Relaxed structures: In5GaP4Sb2

Biaxial strain was applied to In5GaP4Sb2 in the (010) plane. Positive strain is tensile. Indices refer to the conventional cell of the ordered crystal (Pmm2). On the tetragonal axes of the simpler crystal in which Ga and In aren't told apart, (010) is of the type {100}. The atoms and the rest of the lattice relaxed, so that the only stress is the imposed one.

In5GaP4Sb2 (Pmm2), relaxed in BEEF-vdW (VASP):
{"group": "Pmm2", "cell": {"a": 4.334, "b": 4.339, "c": 18.463}, "sites": [["Ga", "1b", 0, 0.5, 0.2371], ["In", "1b", 0, 0.5, 0.5795], ["In", "1b", 0, 0.5, 0.9335], ["In", "1c", 0.5, 0, 0.0911], ["In", "1c", 0.5, 0, 0.3842], ["In", "1c", 0.5, 0, 0.7749], ["P", "1a", 0, 0, 0.0121], ["P", "1a", 0, 0, 0.3045], ["P", "1d", 0.5, 0.5, 0.1701], ["P", "1d", 0.5, 0.5, 0.8542], ["Sb", "1a", 0, 0, 0.6768], ["Sb", "1d", 0.5, 0.5, 0.4819]]}

In5GaP4Sb2 (Pmm2), -1.6% biaxial strain in the (010) plane, relaxed in r2SCAN (VASP):
{"group": "Pmm2", "cell": {"a": 4.207, "b": 4.322, "c": 17.848}, "sites": [["Ga", "1b", 0, 0.5, 0.2379], ["In", "1b", 0, 0.5, 0.5802], ["In", "1b", 0, 0.5, 0.934], ["In", "1c", 0.5, 0, 0.0923], ["In", "1c", 0.5, 0, 0.3851], ["In", "1c", 0.5, 0, 0.7751], ["P", "1a", 0, 0, 0.0116], ["P", "1a", 0, 0, 0.3037], ["P", "1d", 0.5, 0.5, 0.1702], ["P", "1d", 0.5, 0.5, 0.8531], ["Sb", "1a", 0, 0, 0.6758], ["Sb", "1d", 0.5, 0.5, 0.4812]]}

In5GaP4Sb2 (Pmm2), -1.6% biaxial strain in the (010) plane, relaxed in PBEsol (VASP):
{"group": "Pmm2", "cell": {"a": 4.185, "b": 4.31, "c": 17.768}, "sites": [["Ga", "1b", 0, 0.5, 0.2381], ["In", "1b", 0, 0.5, 0.5802], ["In", "1b", 0, 0.5, 0.9343], ["In", "1c", 0.5, 0, 0.0926], ["In", "1c", 0.5, 0, 0.3847], ["In", "1c", 0.5, 0, 0.7755], ["P", "1a", 0, 0, 0.0116], ["P", "1a", 0, 0, 0.3033], ["P", "1d", 0.5, 0.5, 0.1703], ["P", "1d", 0.5, 0.5, 0.8531], ["Sb", "1a", 0, 0, 0.6756], ["Sb", "1d", 0.5, 0.5, 0.4808]]}

In5GaP4Sb2 (Pmm2), -1.6% biaxial strain in the (010) plane, relaxed in BEEF-vdW (VASP):
{"group": "Pmm2", "cell": {"a": 4.264, "b": 4.387, "c": 18.168}, "sites": [["Ga", "1b", 0, 0.5, 0.2374], ["In", "1b", 0, 0.5, 0.5803], ["In", "1b", 0, 0.5, 0.9344], ["In", "1c", 0.5, 0, 0.092], ["In", "1c", 0.5, 0, 0.3844], ["In", "1c", 0.5, 0, 0.776], ["P", "1a", 0, 0, 0.0117], ["P", "1a", 0, 0, 0.3033], ["P", "1d", 0.5, 0.5, 0.1697], ["P", "1d", 0.5, 0.5, 0.8537], ["Sb", "1a", 0, 0, 0.6762], ["Sb", "1d", 0.5, 0.5, 0.4808]]}

In5GaP4Sb2 (Pmm2), -0.8% biaxial strain in the (010) plane, relaxed in r2SCAN (VASP):
{"group": "Pmm2", "cell": {"a": 4.241, "b": 4.296, "c": 17.993}, "sites": [["Ga", "1b", 0, 0.5, 0.2378], ["In", "1b", 0, 0.5, 0.5797], ["In", "1b", 0, 0.5, 0.9334], ["In", "1c", 0.5, 0, 0.0917], ["In", "1c", 0.5, 0, 0.385], ["In", "1c", 0.5, 0, 0.7744], ["P", "1a", 0, 0, 0.0118], ["P", "1a", 0, 0, 0.3044], ["P", "1d", 0.5, 0.5, 0.1705], ["P", "1d", 0.5, 0.5, 0.8533], ["Sb", "1a", 0, 0, 0.6761], ["Sb", "1d", 0.5, 0.5, 0.4818]]}

In5GaP4Sb2 (Pmm2), -0.8% biaxial strain in the (010) plane, relaxed in PBEsol (VASP):
{"group": "Pmm2", "cell": {"a": 4.219, "b": 4.283, "c": 17.913}, "sites": [["Ga", "1b", 0, 0.5, 0.2379], ["In", "1b", 0, 0.5, 0.5797], ["In", "1b", 0, 0.5, 0.9337], ["In", "1c", 0.5, 0, 0.092], ["In", "1c", 0.5, 0, 0.3846], ["In", "1c", 0.5, 0, 0.7748], ["P", "1a", 0, 0, 0.0119], ["P", "1a", 0, 0, 0.3041], ["P", "1d", 0.5, 0.5, 0.1706], ["P", "1d", 0.5, 0.5, 0.8533], ["Sb", "1a", 0, 0, 0.676], ["Sb", "1d", 0.5, 0.5, 0.4815]]}

In5GaP4Sb2 (Pmm2), -0.8% biaxial strain in the (010) plane, relaxed in BEEF-vdW (VASP):
{"group": "Pmm2", "cell": {"a": 4.299, "b": 4.362, "c": 18.316}, "sites": [["Ga", "1b", 0, 0.5, 0.2373], ["In", "1b", 0, 0.5, 0.5799], ["In", "1b", 0, 0.5, 0.9339], ["In", "1c", 0.5, 0, 0.0915], ["In", "1c", 0.5, 0, 0.3843], ["In", "1c", 0.5, 0, 0.7754], ["P", "1a", 0, 0, 0.0119], ["P", "1a", 0, 0, 0.3039], ["P", "1d", 0.5, 0.5, 0.1699], ["P", "1d", 0.5, 0.5, 0.854], ["Sb", "1a", 0, 0, 0.6765], ["Sb", "1d", 0.5, 0.5, 0.4814]]}

In5GaP4Sb2 (Pmm2), +0.8% biaxial strain in the (010) plane, relaxed in r2SCAN (VASP):
{"group": "Pmm2", "cell": {"a": 4.251, "b": 4.309, "c": 18.283}, "sites": [["Ga", "1c", 0.5, 0, 0.7623], ["In", "1b", 0, 0.5, 0.2268], ["In", "1b", 0, 0.5, 0.6151], ["In", "1b", 0, 0.5, 0.9092], ["In", "1c", 0.5, 0, 0.0676], ["In", "1c", 0.5, 0, 0.421], ["P", "1a", 0, 0, 0.6943], ["P", "1a", 0, 0, 0.9877], ["P", "1d", 0.5, 0.5, 0.1464], ["P", "1d", 0.5, 0.5, 0.829], ["Sb", "1a", 0, 0, 0.3234], ["Sb", "1d", 0.5, 0.5, 0.5172]]}

In5GaP4Sb2 (Pmm2), +0.8% biaxial strain in the (010) plane, relaxed in PBEsol (VASP):
{"group": "Pmm2", "cell": {"a": 4.23, "b": 4.287, "c": 18.202}, "sites": [["Ga", "1c", 0.5, 0, 0.7625], ["In", "1b", 0, 0.5, 0.2265], ["In", "1b", 0, 0.5, 0.6156], ["In", "1b", 0, 0.5, 0.9091], ["In", "1c", 0.5, 0, 0.0674], ["In", "1c", 0.5, 0, 0.4211], ["P", "1a", 0, 0, 0.6945], ["P", "1a", 0, 0, 0.9876], ["P", "1d", 0.5, 0.5, 0.1463], ["P", "1d", 0.5, 0.5, 0.8289], ["Sb", "1a", 0, 0, 0.3232], ["Sb", "1d", 0.5, 0.5, 0.5172]]}

In5GaP4Sb2 (Pmm2), +0.8% biaxial strain in the (010) plane, relaxed in BEEF-vdW (VASP):
{"group": "Pmm2", "cell": {"a": 4.313, "b": 4.368, "c": 18.611}, "sites": [["Ga", "1c", 0.5, 0, 0.763], ["In", "1b", 0, 0.5, 0.2256], ["In", "1b", 0, 0.5, 0.6161], ["In", "1b", 0, 0.5, 0.9094], ["In", "1c", 0.5, 0, 0.0669], ["In", "1c", 0.5, 0, 0.4209], ["P", "1a", 0, 0, 0.695], ["P", "1a", 0, 0, 0.9876], ["P", "1d", 0.5, 0.5, 0.1456], ["P", "1d", 0.5, 0.5, 0.8296], ["Sb", "1a", 0, 0, 0.3227], ["Sb", "1d", 0.5, 0.5, 0.5175]]}

In5GaP4Sb2 (Pmm2), +1.6% biaxial strain in the (010) plane, relaxed in r2SCAN (VASP):
{"group": "Pmm2", "cell": {"a": 4.23, "b": 4.343, "c": 18.428}, "sites": [["Ga", "1c", 0.5, 0, 0.7625], ["In", "1b", 0, 0.5, 0.2271], ["In", "1b", 0, 0.5, 0.6154], ["In", "1b", 0, 0.5, 0.9096], ["In", "1c", 0.5, 0, 0.0679], ["In", "1c", 0.5, 0, 0.4214], ["P", "1a", 0, 0, 0.6939], ["P", "1a", 0, 0, 0.9875], ["P", "1d", 0.5, 0.5, 0.1462], ["P", "1d", 0.5, 0.5, 0.8288], ["Sb", "1a", 0, 0, 0.323], ["Sb", "1d", 0.5, 0.5, 0.5167]]}

In5GaP4Sb2 (Pmm2), +1.6% biaxial strain in the (010) plane, relaxed in PBEsol (VASP):
{"group": "Pmm2", "cell": {"a": 4.208, "b": 4.321, "c": 18.346}, "sites": [["Ga", "1c", 0.5, 0, 0.7626], ["In", "1b", 0, 0.5, 0.227], ["In", "1b", 0, 0.5, 0.6157], ["In", "1b", 0, 0.5, 0.9095], ["In", "1c", 0.5, 0, 0.0679], ["In", "1c", 0.5, 0, 0.4215], ["P", "1a", 0, 0, 0.694], ["P", "1a", 0, 0, 0.9874], ["P", "1d", 0.5, 0.5, 0.1461], ["P", "1d", 0.5, 0.5, 0.8287], ["Sb", "1a", 0, 0, 0.3229], ["Sb", "1d", 0.5, 0.5, 0.5167]]}

In5GaP4Sb2 (Pmm2), +1.6% biaxial strain in the (010) plane, relaxed in BEEF-vdW (VASP):
{"group": "Pmm2", "cell": {"a": 4.293, "b": 4.403, "c": 18.759}, "sites": [["Ga", "1c", 0.5, 0, 0.7632], ["In", "1b", 0, 0.5, 0.226], ["In", "1b", 0, 0.5, 0.6162], ["In", "1b", 0, 0.5, 0.9097], ["In", "1c", 0.5, 0, 0.0673], ["In", "1c", 0.5, 0, 0.4212], ["P", "1a", 0, 0, 0.6946], ["P", "1a", 0, 0, 0.9874], ["P", "1d", 0.5, 0.5, 0.1454], ["P", "1d", 0.5, 0.5, 0.8295], ["Sb", "1a", 0, 0, 0.3224], ["Sb", "1d", 0.5, 0.5, 0.5171]]}

In5GaP4Sb2 (Pmm2), +1.6% biaxial strain in the (010) plane, other dimensions held, relaxed in r2SCAN (VASP):
{"group": "Pmm2", "cell": {"a": 4.273, "b": 4.343, "c": 18.428}, "sites": [["Ga", "1c", 0.5, 0, 0.7624], ["In", "1b", 0, 0.5, 0.2268], ["In", "1b", 0, 0.5, 0.6151], ["In", "1b", 0, 0.5, 0.9094], ["In", "1c", 0.5, 0, 0.0676], ["In", "1c", 0.5, 0, 0.4211], ["P", "1a", 0, 0, 0.6941], ["P", "1a", 0, 0, 0.9878], ["P", "1d", 0.5, 0.5, 0.1464], ["P", "1d", 0.5, 0.5, 0.8292], ["Sb", "1a", 0, 0, 0.3232], ["Sb", "1d", 0.5, 0.5, 0.5169]]}

In5GaP4Sb2 (Pmm2), +1.6% biaxial strain in the (010) plane, other dimensions held, relaxed in PBEsol (VASP):
{"group": "Pmm2", "cell": {"a": 4.259, "b": 4.321, "c": 18.346}, "sites": [["Ga", "1c", 0.5, 0, 0.7625], ["In", "1b", 0, 0.5, 0.2266], ["In", "1b", 0, 0.5, 0.6153], ["In", "1b", 0, 0.5, 0.9093], ["In", "1c", 0.5, 0, 0.0675], ["In", "1c", 0.5, 0, 0.4211], ["P", "1a", 0, 0, 0.6943], ["P", "1a", 0, 0, 0.9878], ["P", "1d", 0.5, 0.5, 0.1464], ["P", "1d", 0.5, 0.5, 0.8291], ["Sb", "1a", 0, 0, 0.3232], ["Sb", "1d", 0.5, 0.5, 0.517]]}

In5GaP4Sb2 (Pmm2), +1.6% biaxial strain in the (010) plane, other dimensions held, relaxed in BEEF-vdW (VASP):
{"group": "Pmm2", "cell": {"a": 4.339, "b": 4.403, "c": 18.759}, "sites": [["Ga", "1c", 0.5, 0, 0.7631], ["In", "1b", 0, 0.5, 0.2257], ["In", "1b", 0, 0.5, 0.6159], ["In", "1b", 0, 0.5, 0.9095], ["In", "1c", 0.5, 0, 0.067], ["In", "1c", 0.5, 0, 0.4209], ["P", "1a", 0, 0, 0.6948], ["P", "1a", 0, 0, 0.9877], ["P", "1d", 0.5, 0.5, 0.1456], ["P", "1d", 0.5, 0.5, 0.8299], ["Sb", "1a", 0, 0, 0.3226], ["Sb", "1d", 0.5, 0.5, 0.5174]]}
